Monoclinic OsFeP2 from first principles

OsFeP2 was modelled from RuFeP2 (P21/m) by replacing Ru by Os.

How was it computed?
Structure relaxed by PBEsol in the program VASP. Also run on that structure: r2SCAN (VASP). Relaxed separately: the machine-learned potential PET-OMat-S.

Computing times, on virtual CPUs of a shared Intel Xeon server
Method | k-points | One run
PBEsol (VASP) | 7×12×6 | not given
r2SCAN (VASP) | 7×12×6 | not given
PET-OMat-S | n/a | under 1 s on 1 CPU
PBEsol+DMFT (w2dynamics) | 12×6×6 | 9.3 min on 8 CPUs
One run is the wall time to compute the 8-atom cell from scratch, at fixed geometry with those k-points, plus any analysis of its bands, orbitals and charges, which differs between methods. DMFT's k-points and times are for primitive cells, which can have fewer atoms, and one run covers its bands and all the iterations of its loop.

The properties listed below are for a state with no moment on Fe. The formation energy's elemental references include orthorhombic P. The density of states is a broadened average over interpolated bands, and can be 20% or more from the value at the Fermi level itself. A review of the runs doubts the density of states, as the average over energy may be far from the value at the Fermi level itself, and can even change the other way.

Where are the atoms?
Monoclinic, P21/m (No. 11), with a = 5.334 Å, b = 3.087 Å, c = 5.962 Å, β = 91.7°
P 2e (0.713, 1/4, 0.063), 2e (0.169, 1/4, 0.429)
Fe 2e (0.001, 3/4, 0.204)
Os 2e (0.497, 1/4, 0.705)

What does the calculation predict?
Property | PBEsol | PET-OMat-S | r2SCAN
Formation energy (eV/atom) | −0.514 | −0.414 | n/a
Volume per atom (Å³) | 12.26 | 12.66 | n/a
Bulk modulus (GPa) | n/a | 211 | n/a
Density of states at E_F (states/eV per atom) | 0.45 | n/a | 0.34

It has no band gap in PBEsol, and the states at the Fermi level are mainly Fe d and Os d. Dynamical mean-field theory (PBEsol+DMFT in w2dynamics; U = 6.6 eV and J = 0.82 eV on Fe d; a static U of 2 eV on P p) describes the paramagnet at 600 K. Such results depend on U and J, and some true Mott insulators stay metals. The paramagnet is a Fermi liquid. It has a mass enhancement of 1.2 and no large unscreened d moment.

What is known of its stability?
At 0 K, PET-OMat-S finds no imaginary vibration in a supercell of 32 atoms.